Ba3Au8Sn3 (C2/m)

The starting structure is a calculated one from the Alexandria database (agm005686851).

r2SCAN: meta-GGA DFT (our DFT code), gave the structure
PBEsol: plane-wave DFT (our DFT code), relaxed for itself
PET-OMat-S: machine-learned potential, relaxed for itself
HSE06: hybrid DFT (our DFT code), relaxed for itself

Computing times, on virtual CPUs of a shared AMD EPYC server
Method | k-points | One run
r2SCAN (our DFT code) | 6×6×6 | 2.8 min on 2 CPUs
r2SCAN (VASP) | 6×6×6 | not given
PBEsol (our DFT code) | 6×6×6 | 1.8 min on 2 CPUs
rMS-RPBEl (VASP) | 6×6×6 | not given
r2SCAN+SOC (our DFT code) | 6×6×6 | 4.6 min on 8 CPUs
HSE06 (our DFT code) | 6×6×6 | 79 s on 16 CPUs
PET-OMat-S | n/a | under 1 s on 1 CPU
One run is the wall time to compute the 14-atom cell from scratch, at fixed geometry with those k-points, plus any analysis of its bands, orbitals and charges, which differs between methods.

HSE06 tends to make a metal's bands too wide and its moments too large, so a GGA is often nearer to measurement. The density of states is a broadened average over interpolated bands, and can be 20% or more from the value at the Fermi level itself. The k-mesh alone can make changes of about 3% in the density of states, so its trend here is hardly resolved.

The crystal is monoclinic (C2/m). Its primitive cell in POSCAR format:
Ba3Au8Sn3
1.0
0 -4.6967 0
-8.893 2.3484 -0.0014
-3.5793 2.3484 -8.4733
Sn Ba Au
3 3 8
Direct
0 0.5 0.5
0.6755 0.3343 0.0166
0.3245 0.6657 0.9834
0 0 0
0.7014 0.7508 0.652
0.2986 0.2492 0.348
0.8922 0.1596 0.6248
0.1078 0.8404 0.3752
0.8628 0.5669 0.1587
0.1372 0.4331 0.8413
0.6367 0.0205 0.2529
0.3633 0.9795 0.7471
0.5161 0.3271 0.705
0.4839 0.6729 0.295

Method | Formation energy (eV/atom) | Bulk modulus (GPa) | Density of states within 0.4 eV of E_F (states/eV per atom) | Shear modulus (GPa)
r2SCAN | −0.597 | n/a | 0.40 | n/a
PBEsol | −0.562 | 68 | 0.41 | 23
PET-OMat-S | −0.575 | 52 | n/a | 16
HSE06 | −0.548 | n/a | 0.36 | n/a

At 0 K, PBEsol finds no imaginary vibration at the zone centre.